Hf2TaNbS4Se4 (C2/m)

Hf2TaNbS4Se4 was built from HfTaS2Se2 (P2/m; itself made from HfSe2 by substitution) by replacing 50% of the Ta by V in an ordered pattern, then replacing V by Nb.

The geometry is from r2SCAN+D3(BJ) (500 eV cutoff) under symmetry constraints. Values from the hybrid HSE06+D3(BJ) and rVV10 follow a separate relaxation.

Computing times, on virtual CPUs of a shared AMD EPYC server
Method | k-points | One run
r2SCAN+D3(BJ) | 5×5×5 | 2 min on 1 CPU
rVV10 | 5×5×5 | 73 s on 1 CPU
r2SCAN+rVV10 | 5×5×5 | 79 s on 1 CPU
HISS | 3×3×3 | 85 s on 2 CPUs
HSE06+D3(BJ) | 5×5×5 | 64 s on 8 CPUs
PBEsol+DMFT (w2dynamics) | 6×6×6 | not given
One run is the wall time to compute the 12-atom cell from scratch, at fixed geometry with those k-points, plus any analysis of its bands, orbitals and charges, which differs between methods. DMFT's k-points and times are for primitive cells, which can have fewer atoms, and one run covers its bands and all the iterations of its loop.

The formation energy's elemental references include the S8 molecule. HSE06+D3(BJ): In tests on layered crystals, this functional made a layer's own lattice about 1% too small, and put the layers about 3% too close. HSE06+D3(BJ) tends to make a metal's bands too wide and its moments too large, so a GGA is often nearer to measurement. The density of states is a broadened average over interpolated bands, and can be 20% or more from the value at the Fermi level itself.

{"space_group": "C2/m (No. 12)", "abc_angstrom": [12.164, 7.08, 8.593], "angles": [90, 134.21, 90], "sites": [["S", "8j", 0.4643, 0.2474, 0.1652], ["Se", "4i", 0.2974, 0, 0.3234], ["Se", "4i", 0.204, 0, 0.679], ["Hf", "4f", 0.25, 0.25, 0.5], ["Nb", "2a", 0, 0, 0], ["Ta", "2b", 0, 0.5, 0]]}

At 0 K, r2SCAN+D3(BJ) finds no imaginary vibration at the zone centre.

Property | r2SCAN+D3(BJ) | HSE06+D3(BJ) | rVV10
Formation energy (eV/atom) | −1.361 | −1.331 | −1.175
Volume per atom (Å³) | 22.10 | 20.55 | 22.70
Bulk modulus (GPa) | n/a | n/a | 41
Density of states within 0.4 eV of E_F (states/eV per atom) | 0.40 | 0.31 | 0.44
Shear modulus (GPa) | n/a | n/a | 27
Highest phonon at Γ (cm⁻¹) | 338 | n/a | 316

It has no band gap in r2SCAN+D3(BJ). It has none in HSE06+D3(BJ) either. Dynamical mean-field theory (PBEsol+DMFT in w2dynamics; U = 3 eV and J = 0.48 eV on Nb d; a static U of 3 eV on S p and 3 eV on Se p) describes the paramagnet at 600 K. Such results depend on U and J, and some true Mott insulators stay metals. The paramagnet is a Fermi liquid. It has a mass enhancement of 1.1 and no large unscreened d moment.